Relaxed structures: V2MnCo

Films of V2MnCo with (110) faces were cut to different thicknesses. Each has the bulk's composition, and bare surfaces. The in-plane lattice was held at the bulk's, and all atoms relaxed.

V2MnCo (P4/mmm), spin-polarized, relaxed in vdW-DF-cx (SIESTA):
{"group": "P4/mmm", "cell": {"a": 2.866, "c": 5.665}, "sites": [["Co", "1d", 0.5, 0.5, 0.5], ["Mn", "1c", 0.5, 0.5, 0], ["V", "2g", 0, 0, 0.2447]]}

The (110) surface of V2MnCo (P4/mmm), 4.0 Å film, spin-polarized, relaxed in PBEsol (GPAW):
8
Lattice="5.6637 0 0 0 4.0502 0 0 0 15.0183" pbc="T T F"
V 1.37 2.025 6.499
V 4.294 2.025 6.499
Mn 0 0 6.668
Co 2.832 0 6.705
Co 2.832 2.025 8.313
Mn 0 2.025 8.351
V 1.37 0 8.519
V 4.294 0 8.519

The (110) surface of V2MnCo (P4/mmm), 4.0 Å film, spin-polarized, relaxed in vdW-DF-cx (SIESTA):
8
Lattice="5.6655 0 0 0 4.0529 0 0 0 15.0183" pbc="T T F"
V 1.37 2.026 6.503
V 4.295 2.026 6.503
Mn 0 0 6.667
Co 2.833 0 6.702
Co 2.833 2.026 8.316
Mn 0 2.026 8.351
V 1.37 0 8.515
V 4.295 0 8.515

The (110) surface of V2MnCo (P4/mmm), 6.1 Å film, spin-polarized, relaxed in PBEsol (GPAW):
12
Lattice="5.6637 0 0 0 4.0502 0 0 0 17.0366" pbc="T T F"
V 1.359 2.025 6.462
V 4.305 2.025 6.462
Mn 0 0 6.64
Co 2.832 0 6.691
V 1.386 0 8.518
V 4.278 0 8.518
Mn 0 2.025 8.518
Co 2.832 2.025 8.518
Co 2.832 0 10.346
Mn 0 0 10.397
V 1.359 2.025 10.575
V 4.305 2.025 10.575

The (110) surface of V2MnCo (P4/mmm), 6.1 Å film, spin-polarized, relaxed in vdW-DF-cx (SIESTA):
12
Lattice="5.6655 0 0 0 4.0529 0 0 0 17.0366" pbc="T T F"
V 1.358 2.026 6.458
V 4.308 2.026 6.458
Mn 0 0 6.644
Co 2.833 0 6.692
V 1.386 0 8.518
V 4.28 0 8.518
Mn 0 2.026 8.518
Co 2.833 2.026 8.518
Co 2.833 0 10.345
Mn 0 0 10.393
V 1.358 2.026 10.579
V 4.308 2.026 10.579

The (110) surface of V2MnCo (P4/mmm), 8.1 Å film, spin-polarized, relaxed in PBEsol (GPAW):
16
Lattice="5.6637 0 0 0 4.0502 0 0 0 19.0549" pbc="T T F"
V 1.357 2.025 6.457
V 4.307 2.025 6.457
Mn 0 0 6.645
Co 2.832 0 6.702
V 1.389 0 8.496
V 4.275 0 8.496
Mn 0 2.025 8.499
Co 2.832 2.025 8.51
Co 2.832 0 10.545
Mn 0 0 10.556
V 1.389 2.025 10.559
V 4.275 2.025 10.559
Mn 0 2.025 12.41
Co 2.832 2.025 12.352
V 1.357 0 12.598
V 4.307 0 12.598
